Relaxed structures: In3GaP4

In strained In3GaP4, one P atom in 16 (next to 2 Ga and 2 In) was replaced by As or Se. All runs used one cell of 32 atoms, in which the atoms and the lattice normal to the strained plane relaxed.

In3GaP4 (Amm2), under +2.25% of biaxial strain in the (001) plane, relaxed in PBEsol (VASP):
{"group": "Amm2", "cell": {"a": 4.17, "b": 8.345, "c": 11.264}, "sites": [["Ga", "2a", 0, 0, 0.0001], ["In", "2a", 0, 0, 0.5009], ["In", "4e", 0.5, 0.2496, 0.7499], ["P", "2b", 0.5, 0, 0.3755], ["P", "2b", 0.5, 0, 0.8846], ["P", "4d", 0, 0.239, 0.1195]]}

As substituting for P (next to 2 Ga and 2 In) in In3GaP4 (Amm2), under +2.25% of biaxial strain in the (001) plane, 1 in 16, relaxed in PBEsol (VASP):
{"group": "Imm2", "cell": {"a": 8.345, "b": 16.681, "c": 11.319}, "sites": [["As", "2b", 0, 0.5, 0.8851], ["Ga", "4d", 0, 0.1251, 0.9985], ["Ga", "4d", 0, 0.3716, 0.0038], ["In", "4c", 0.2456, 0, 0.2465], ["In", "4c", 0.2499, 0, 0.75], ["In", "4d", 0, 0.1252, 0.5011], ["In", "4d", 0, 0.375, 0.5006], ["In", "8e", 0.2495, 0.2508, 0.7505], ["P", "2a", 0, 0, 0.3759], ["P", "2a", 0, 0, 0.8841], ["P", "2b", 0, 0.5, 0.3755], ["P", "4d", 0, 0.2497, 0.8846], ["P", "4d", 0, 0.2498, 0.3756], ["P", "8e", 0.238, 0.1254, 0.118], ["P", "8e", 0.24, 0.3743, 0.121]]}

Se substituting for P (next to 2 Ga and 2 In) in In3GaP4 (Amm2), under +2.25% of biaxial strain in the (001) plane, 1 in 16, relaxed in PBEsol (VASP):
{"group": "Imm2", "cell": {"a": 8.345, "b": 16.681, "c": 11.391}, "sites": [["Ga", "4d", 0, 0.1242, 0.9972], ["Ga", "4d", 0, 0.3657, 0.0076], ["In", "4c", 0.2374, 0, 0.2419], ["In", "4c", 0.2497, 0, 0.7504], ["In", "4d", 0, 0.1266, 0.5016], ["In", "4d", 0, 0.3755, 0.5008], ["In", "8e", 0.2496, 0.2506, 0.7508], ["P", "2a", 0, 0, 0.3785], ["P", "2a", 0, 0, 0.8838], ["P", "2b", 0, 0.5, 0.3752], ["P", "4d", 0, 0.2485, 0.8839], ["P", "4d", 0, 0.2505, 0.3754], ["P", "8e", 0.2378, 0.1261, 0.1177], ["P", "8e", 0.2405, 0.3745, 0.1213], ["Se", "2b", 0, 0.5, 0.8855]]}
